Relaxed structures: TaW2Mo2N5

In TaW2Mo2N5, one W atom in 8 was replaced by V or Nb. All runs used one cell of 40 atoms, in which the atoms and the lattice relaxed.

V substituting for W in TaW2Mo2N5 (P-6m2), 1 in 8, relaxed in PBE:
{"group": "P3m1", "cell": {"a": 5.772, "c": 14.318}, "sites": [["Mo", "1c", "2/3", "1/3", 0.296], ["Mo", "1c", "2/3", "1/3", 0.7016], ["Mo", "3d", 0.1672, 0.3344, 0.701], ["Mo", "3d", 0.1685, 0.3369, 0.2981], ["N", "1a", 0, 0, 0.0021], ["N", "1a", 0, 0, 0.1957], ["N", "1a", 0, 0, 0.3977], ["N", "1a", 0, 0, 0.6001], ["N", "1a", 0, 0, 0.8044], ["N", "3d", 0.0003, 0.5001, 0.5999], ["N", "3d", 0.5001, 0.0003, 0.3982], ["N", "3d", 0.5004, 0.0008, 0.8044], ["N", "3d", 0.5011, 0.0022, 0.0018], ["N", "3d", 0.5015, 0.003, 0.1959], ["Ta", "1c", "2/3", "1/3", 0.4994], ["Ta", "3d", 0.1667, 0.3334, 0.4993], ["V", "1c", "2/3", "1/3", 0.1008], ["W", "1c", "2/3", "1/3", 0.9032], ["W", "3d", 0.167, 0.3341, 0.1005], ["W", "3d", 0.1676, 0.3352, 0.9007]]}

Nb substituting for W in TaW2Mo2N5 (P-6m2), 1 in 8, relaxed in PBE:
{"group": "P3m1", "cell": {"a": 5.79, "c": 14.38}, "sites": [["Mo", "1c", "2/3", "1/3", 0.2992], ["Mo", "1c", "2/3", "1/3", 0.7007], ["Mo", "3d", 0.1645, 0.329, 0.2995], ["Mo", "3d", 0.1656, 0.3312, 0.7006], ["N", "1a", 0, 0, 0.0001], ["N", "1a", 0, 0, 0.1958], ["N", "1a", 0, 0, 0.4], ["N", "1a", 0, 0, 0.6], ["N", "1a", 0, 0, 0.8041], ["N", "3d", 0, 0.5, 0.6], ["N", "3d", 0.0004, 0.5002, 0.3997], ["N", "3d", 0.0007, 0.5003, 0.8028], ["N", "3d", 0.0024, 0.5012, 0.9992], ["N", "3d", 0.004, 0.502, 0.1986], ["Nb", "1c", "2/3", "1/3", 0.1005], ["Ta", "1c", "2/3", "1/3", 0.4998], ["Ta", "3d", 0.1668, 0.3335, 0.5001], ["W", "1c", "2/3", "1/3", 0.8992], ["W", "3d", 0.1664, 0.3328, 0.8994], ["W", "3d", 0.1671, 0.3342, 0.1003]]}
